Relaxed structures: In5AlP5As

In In5AlP5As, one Al atom in 4 was replaced by Ga or Cd. All runs used one cell of 48 atoms, in which the atoms and the lattice relaxed.

Ga substituting for Al in In5AlP5As (P3m1), 1 in 4, relaxed in PBEsol:
{"group": "P3m1", "cell": {"a": 8.263, "c": 20.25}, "sites": [["Al", "3d", 0.0003, 0.5001, 0.4993], ["As", "1b", "1/3", "2/3", 0.9557], ["As", "3d", 0.3333, 0.1667, 0.9557], ["Ga", "1a", 0, 0, 0.4998], ["In", "1a", 0, 0, 0.0042], ["In", "1b", "1/3", "2/3", 0.3404], ["In", "1b", "1/3", "2/3", 0.8263], ["In", "1c", "2/3", "1/3", 0.1722], ["In", "1c", "2/3", "1/3", 0.6583], ["In", "3d", 0, 0.5, 0.0042], ["In", "3d", 0.1667, 0.3333, 0.1721], ["In", "3d", 0.1668, 0.3336, 0.6583], ["In", "3d", 0.3332, 0.1666, 0.3405], ["In", "3d", 0.3334, 0.1667, 0.8263], ["P", "1a", 0, 0, 0.1295], ["P", "1a", 0, 0, 0.6161], ["P", "1b", "1/3", "2/3", 0.4668], ["P", "1c", "2/3", "1/3", 0.2976], ["P", "1c", "2/3", "1/3", 0.7837], ["P", "3d", 0, 0.5, 0.1295], ["P", "3d", 0.1666, 0.3333, 0.7838], ["P", "3d", 0.1667, 0.3333, 0.2976], ["P", "3d", 0.3335, 0.1668, 0.4667], ["P", "3d", 0.5, 0, 0.6157]]}

Cd substituting for Al in In5AlP5As (P3m1), 1 in 4, relaxed in PBEsol:
{"group": "P3m1", "cell": {"a": 8.276, "c": 20.315}, "sites": [["Al", "3d", 0.5022, 0.0043, 0.4979], ["As", "1b", "1/3", "2/3", 0.9566], ["As", "3d", 0.3334, 0.1667, 0.9553], ["Cd", "1a", 0, 0, 0.4965], ["In", "1a", 0, 0, 0.0053], ["In", "1b", "1/3", "2/3", 0.3416], ["In", "1b", "1/3", "2/3", 0.8275], ["In", "1c", "2/3", "1/3", 0.1707], ["In", "1c", "2/3", "1/3", 0.6565], ["In", "3d", 0.1665, 0.3331, 0.6587], ["In", "3d", 0.1666, 0.3331, 0.1736], ["In", "3d", 0.3335, 0.1667, 0.8253], ["In", "3d", 0.3374, 0.1687, 0.3409], ["In", "3d", 0.5002, 0.0003, 0.0053], ["P", "1a", 0, 0, 0.13], ["P", "1a", 0, 0, 0.6211], ["P", "1b", "1/3", "2/3", 0.4672], ["P", "1c", "2/3", "1/3", 0.2943], ["P", "1c", "2/3", "1/3", 0.7829], ["P", "3d", 0.0011, 0.5005, 0.6153], ["P", "3d", 0.0012, 0.5006, 0.1296], ["P", "3d", 0.1664, 0.3328, 0.2983], ["P", "3d", 0.1677, 0.3355, 0.7848], ["P", "3d", 0.3471, 0.1735, 0.465]]}
